Relaxed structures: Cs2BaCd2S4

In Cs2BaCd2S4, every Cs atom was replaced by K or Rb. Each began in the structure of Cs2BaCd2S4, and the atoms and the lattice relaxed within its symmetry.

K2BaCd2S4 (C2/m), relaxed in PBEsol (GPAW):
{"group": "C2/m", "cell": {"a": 16.707, "b": 4.22, "c": 8.405, "beta": 117.81}, "sites": [["Ba", "2a", 0, 0, 0], ["Cd", "4i", 0.1701, 0.5, 0.9691], ["K", "4i", 0.1156, 0, 0.5691], ["S", "4i", 0.0108, 0.5, 0.7396], ["S", "4i", 0.2194, 0, 0.1716]]}

K2BaCd2S4 (C2/m), relaxed in r2SCAN (VASP):
{"group": "C2/m", "cell": {"a": 16.939, "b": 4.279, "c": 8.525, "beta": 118.22}, "sites": [["Ba", "2a", 0, 0, 0], ["Cd", "4i", 0.1698, 0.5, 0.9686], ["K", "4i", 0.1156, 0, 0.5671], ["S", "4i", 0.0102, 0.5, 0.7419], ["S", "4i", 0.22, 0, 0.1704]]}

Rb2BaCd2S4 (C2/m), relaxed in PBEsol (GPAW):
{"group": "C2/m", "cell": {"a": 16.608, "b": 4.276, "c": 8.203, "beta": 112.87}, "sites": [["Ba", "2a", 0, 0, 0], ["Cd", "4i", 0.1717, 0.5, 0.9734], ["Rb", "4i", 0.121, 0, 0.5547], ["S", "4i", 0.022, 0.5, 0.7479], ["S", "4i", 0.2121, 0, 0.17]]}

Rb2BaCd2S4 (C2/m), relaxed in r2SCAN (VASP):
{"group": "C2/m", "cell": {"a": 16.821, "b": 4.337, "c": 8.28, "beta": 112.63}, "sites": [["Ba", "2a", 0, 0, 0], ["Cd", "4i", 0.1719, 0.5, 0.9738], ["Rb", "4i", 0.121, 0, 0.5513], ["S", "4i", 0.0228, 0.5, 0.7509], ["S", "4i", 0.212, 0, 0.1696]]}

Rb2BaCd2S4 (C2/m), held on the lattice of Cs2BaCd2S4, relaxed in HSE06 (VASP):
{"group": "C2/m", "cell": {"a": 16.998, "b": 4.399, "c": 8.433, "beta": 110.67}, "sites": [["Ba", "2a", 0, 0, 0], ["Cd", "4i", 0.1723, 0.5, 0.9729], ["Rb", "4i", 0.1193, 0, 0.5544], ["S", "4i", 0.0271, 0.5, 0.759], ["S", "4i", 0.2082, 0, 0.1593]]}

Rb2BaCd2S4 (C2/m), held on the lattice of Cs2BaCd2S4, relaxed in PBEsol (GPAW):
{"group": "C2/m", "cell": {"a": 16.699, "b": 4.326, "c": 8.281, "beta": 110.82}, "sites": [["Ba", "2a", 0, 0, 0], ["Cd", "4i", 0.1718, 0.5, 0.9726], ["Rb", "4i", 0.1204, 0, 0.5546], ["S", "4i", 0.026, 0.5, 0.7526], ["S", "4i", 0.2088, 0, 0.1634]]}

Rb2BaCd2S4 (C2/m), held on the lattice of Cs2BaCd2S4, relaxed in r2SCAN (VASP):
{"group": "C2/m", "cell": {"a": 16.945, "b": 4.394, "c": 8.4, "beta": 110.55}, "sites": [["Ba", "2a", 0, 0, 0], ["Cd", "4i", 0.172, 0.5, 0.9726], ["Rb", "4i", 0.1201, 0, 0.5525], ["S", "4i", 0.0269, 0.5, 0.7563], ["S", "4i", 0.2084, 0, 0.1618]]}
